Relaxed structures: BiVF6

In BiVF6, every F atom was replaced by H or Cl. Each began in the structure of BiVF6, and the atoms and the lattice relaxed within its symmetry.

BiVF6 (R-3), spin-polarized, relaxed in r2SCAN (VASP) (doubtful):
{"group": "R-3", "cell": {"a": 5.296, "c": 14.758}, "sites": [["Bi", "3a", 0, 0, 0], ["F", "18f", 0.003, 0.7043, 0.5772], ["V", "3b", 0, 0, 0.5]]}

BiVF6 (R-3), spin-polarized, relaxed in PBEsol (VASP):
{"group": "R-3", "cell": {"a": 5.408, "c": 14.641}, "sites": [["Bi", "3a", 0, 0, 0], ["F", "18f", 0.0214, 0.3003, 0.577], ["V", "3b", 0, 0, 0.5]]}

BiVH6 (R-3), spin-polarized, unstable to distortion according to a learned potential, relaxed in PBEsol (VASP):
{"group": "R-3", "cell": {"a": 4.64, "c": 12.875}, "sites": [["Bi", "3a", 0, 0, 0], ["H", "18f", 0.0044, 0.3955, 0.912], ["V", "3b", 0, 0, 0.5]]}

BiVCl6 (R-3), spin-polarized, relaxed in PBEsol (VASP):
{"group": "R-3", "cell": {"a": 6.239, "c": 17.161}, "sites": [["Bi", "3a", 0, 0, 0], ["Cl", "18f", 0.0124, 0.6443, 0.089], ["V", "3b", 0, 0, 0.5]]}
